Orthorhombic MnCrAl2O4Cl4 from first principles

MnCrAl2O4Cl4 was derived from CrAlO2Cl2 (Pmm2; itself made from CrOCl by substitution) by replacing 50% of the Cr by Mn in an ordered pattern.

Structure relaxed by rVV10 in a DFT program. Also run on that structure: the hybrid HSE06. Relaxed separately: r2SCAN+rVV10.

Computing times, on virtual CPUs of a shared Intel Xeon (Granite Rapids) server
Method | k-points | One run
rVV10 | 6×6×6 | 3.4 min on 2 CPUs
r2SCAN+rVV10 | 6×6×6 | 91 s on 4 CPUs
HSE06 | 4×4×4 | 3.2 min on 6 CPUs
One run is the wall time to compute the 12-atom cell from scratch, at fixed geometry with those k-points, plus any analysis of its bands, orbitals and charges, which differs between methods.

The formation energy's elemental references include antiferromagnetic fcc Mn. Bulk MnCrAl2O4Cl4 was computed with parallel spins. At its relaxed geometry under rVV10, the lower of two antiparallel starts ends within 15 meV per magnetic atom, so the true order is left open. The geometry comes from the rVV10 functional, which tends to make lattice constants too large, by up to about 3%.

Band gap (eV): rVV10 gives 0.26, HSE06 gives 1.83, r2SCAN+rVV10 gives 0.51
Formation energy (eV/atom): rVV10 gives −2.085, r2SCAN+rVV10 gives −2.305
Spin moment per atom (μB): rVV10 gives 0.58, HSE06 gives 0.58, r2SCAN+rVV10 gives 0.58
Volume per atom (Å³): rVV10 gives 15.68, r2SCAN+rVV10 gives 15.33
Harmonic-mean electron mass (m_e): r2SCAN+rVV10 gives 1.011

The rVV10 gap is so narrow that the bands may be crossed or inverted.

At 0 K, rVV10 finds it unstable, with imaginary vibration at the zone centre (down to 39i cm⁻¹).

The crystal is orthorhombic, Fmm2 (No. 42), with a = 6.510 Å, b = 7.430 Å, c = 15.560 Å. Its sites are O 8c (0, 0.253, 0.0230), 8d (0.262, 0, 0.4709); Al 8b (1/4, 1/4, 0.4449); Cl 8d (0.242, 0, 0.1670), 8c (0, 0.244, 0.3377); Mn 4a (0, 0, 0.5561); Cr 4a (0, 0, 0.0570).